Relaxed structures: TaReSi4

Films of TaReSi4 with (100) faces were cut to different thicknesses. Each has the bulk's composition, and bare surfaces. Indices refer to the conventional cell of the ordered crystal (C2/m). On the tetragonal axes of the simpler crystal in which Ta and Re aren't told apart, (100) is of the type {001}. The in-plane lattice was held at the bulk's, and all atoms relaxed.

The (100) surface of TaReSi4 (C2/m), 4.0 Å film, relaxed in PBE (VASP):
6
Lattice="6.518 0 0 0 3.2281 0 0 0 15.6405" pbc="T T F"
Si 3.393 0 6.55
Si 6.379 0 6.55
Ta 1.627 1.614 7.82
Re 4.886 1.614 7.82
Si 3.393 0 9.091
Si 6.379 0 9.091

The (100) surface of TaReSi4 (C2/m), 7.9 Å film, relaxed in PBE (VASP):
12
Lattice="6.518 0 0 0 3.2281 0 0 0 19.6003" pbc="T T F"
Si 3.615 0 6.45
Si 6.111 0 6.418
Ta 1.641 1.614 7.648
Re 4.865 1.614 8.047
Si 0.022 0 9.066
Si 3.216 0 9.155
Si 1.664 1.614 10.445
Si 4.858 1.614 10.534
Re 0.015 0 11.553
Ta 3.24 0 11.952
Si 1.265 1.614 13.151
Si 5.287 1.614 13.182

The (100) surface of TaReSi4 (C2/m), 11.9 Å film, relaxed in PBE (VASP):
18
Lattice="6.518 0 0 0 3.2281 0 0 0 23.5601" pbc="T T F"
Si 3.657 0 6.396
Si 6.07 0 6.352
Ta 1.608 1.614 7.626
Re 4.894 1.614 8.055
Si 0.018 0 9.092
Si 3.223 0 9.097
Si 1.61 1.614 10.407
Si 4.909 1.614 10.509
Ta 3.253 0 11.78
Re 6.512 0 11.78
Si 1.598 1.614 13.051
Si 4.897 1.614 13.153
Si 3.284 0 14.463
Si 6.489 0 14.469
Re 1.613 1.614 15.505
Ta 4.899 1.614 15.934
Si 0.437 0 17.208
Si 2.85 0 17.164

The (100) surface of TaReSi4 (C2/m), 15.8 Å film, relaxed in PBE (VASP):
24
Lattice="6.518 0 0 0 3.2281 0 0 0 27.5199" pbc="T T F"
Si 3.669 0 6.384
Si 6.076 0 6.351
Ta 1.618 1.614 7.634
Re 4.903 1.614 8.053
Si 0.028 0 9.089
Si 3.234 0 9.092
Si 1.624 1.614 10.394
Si 4.915 1.614 10.506
Re 0.024 0 11.782
Ta 3.232 0 11.779
Si 1.617 1.614 13.097
Si 4.911 1.614 13.098
Si 3.223 0 14.422
Si 6.516 0 14.423
Re 1.591 1.614 15.738
Ta 4.901 1.614 15.741
Si 3.218 0 17.014
Si 6.509 0 17.126
Si 1.588 1.614 18.431
Si 4.899 1.614 18.428
Re 3.231 0 19.467
Ta 6.516 0 19.886
Si 4.464 1.614 21.136
Si 2.057 1.614 21.169
